Relaxed structures: KLiAgI3

One point defect at a time was put into KLiAgI3: Li vacancy; K-on-Ag antisite. The perfect cell has 24 atoms. Its lattice was held, and the atoms relaxed.

KLiAgI3 (Pmm2), relaxed in PBEsol (VASP):
{"group": "Pmm2", "cell": {"a": 4.379, "b": 4.412, "c": 10.709}, "sites": [["Ag", "1a", 0, 0, 0.845], ["I", "1b", 0, 0.5, 0.3106], ["I", "1b", 0, 0.5, 0.6844], ["I", "1c", 0.5, 0, 0.0048], ["K", "1c", 0.5, 0, 0.5013], ["Li", "1d", 0.5, 0.5, 0.1538]]}

A neutral Li vacancy in KLiAgI3 (Pmm2), 24-atom cell, spin-polarized, relaxed in PBEsol (VASP):
{"group": "Fmm2", "cell": {"a": 8.824, "b": 17.517, "c": 21.418}, "sites": [["Ag", "16e", 0.2477, 0.1188, 0.1989], ["I", "8b", 0.25, 0.25, 0.1254], ["I", "8c", 0, 0.1206, 0.7772], ["I", "8c", 0, 0.1224, 0.4732], ["I", "8c", 0, 0.1244, 0.2817], ["I", "8c", 0, 0.1334, 0.9642], ["I", "8d", 0.2296, 0, 0.1168], ["K", "8b", 0.25, 0.25, 0.3763], ["K", "8d", 0.244, 0, 0.8887], ["Li", "4a", 0, 0, 0.5548], ["Li", "8c", 0, 0.2491, 0.0472]]}

A neutral K-on-Ag antisite in KLiAgI3 (Pmm2), 24-atom cell, relaxed in PBEsol (VASP):
{"group": "Fmm2", "cell": {"a": 8.824, "b": 17.517, "c": 21.418}, "sites": [["Ag", "4a", 0, 0, 0.3374], ["Ag", "8c", 0, 0.2473, 0.3284], ["I", "8b", 0.25, 0.25, 0.0878], ["I", "8b", 0.25, 0.25, 0.4062], ["I", "8c", 0, 0.1185, 0.2514], ["I", "8c", 0, 0.1514, 0.7288], ["I", "8d", 0.2403, 0, 0.4213], ["I", "8d", 0.2455, 0, 0.1021], ["K", "4a", 0, 0, 0.8123], ["K", "8c", 0, 0.1235, 0.506], ["K", "8c", 0, 0.1254, 0.0016], ["Li", "16e", 0.2353, 0.1306, 0.1708]]}
